Crystal record: Pb2ZnSnSe2Te2 (P-1)

Pb2ZnSnSe2Te2 was modelled from PbCdSeTe (P2/m; itself made from PbTe by substitution) by replacing Cd by Mg, then replacing Mg by Sn, then replacing 50% of the Sn by Zn in an ordered pattern.

r2SCAN: meta-GGA DFT (VASP), gave the structure
PBEsol: plane-wave DFT (VASP), relaxed for itself
MACE-MPA-0: machine-learned potential, relaxed for itself

Computing times, on virtual CPUs of a shared Intel Xeon server
Method | k-points | One run
r2SCAN (VASP) | 5×5×5 | not given
r2SCAN (GPAW) | 5×5×5 | 26 min on 8 CPUs
PBEsol (VASP) | 5×5×5 | not given
HSE06 (VASP) | 3×3×3 | not given
MACE-MPA-0 | n/a | under 1 s on 1 CPU
One run is the wall time to compute the 16-atom cell from scratch, at fixed geometry with those k-points, plus any analysis of its bands, orbitals and charges, which differs between methods.

A machine-learned potential finds that this structure, once disturbed, distorts and gains at least 52 meV per atom. The density of states is a broadened average over interpolated bands, and can be 20% or more from the value at the Fermi level itself.

{"space_group": "P-1 (No. 2)", "abc_angstrom": [8.616, 8.643, 8.704], "angles": [90.26, 119.52, 119.9], "sites": [["Se", "2i", 0.0125, 0.2568, 0.7626], ["Se", "2i", 0.4937, 0.2478, 0.2353], ["Zn", "1e", 0.5, 0.5, 0], ["Sn", "1a", 0, 0, 0], ["Zn", "1d", 0.5, 0, 0], ["Sn", "1c", 0, 0.5, 0], ["Te", "2i", 0.9657, 0.2331, 0.2276], ["Te", "2i", 0.4951, 0.7388, 0.2091], ["Pb", "1h", 0.5, 0.5, 0.5], ["Pb", "1b", 0, 0, 0.5], ["Pb", "1g", 0, 0.5, 0.5], ["Pb", "1f", 0.5, 0, 0.5]]}

At 0 K, MACE-MPA-0 finds it unstable, with imaginary vibration at the zone centre (down to 103i cm⁻¹).

Formation energy (eV/atom): r2SCAN gives −0.398, PBEsol gives −0.319, MACE-MPA-0 gives −0.355
Volume per atom (Å³): r2SCAN gives 28.83, PBEsol gives 27.75, MACE-MPA-0 gives 29.50
Bulk modulus (GPa): MACE-MPA-0 gives 38
Density of states within 0.4 eV of E_F (states/eV per atom): r2SCAN gives 0.13, PBEsol gives 0.20

It has no band gap in r2SCAN.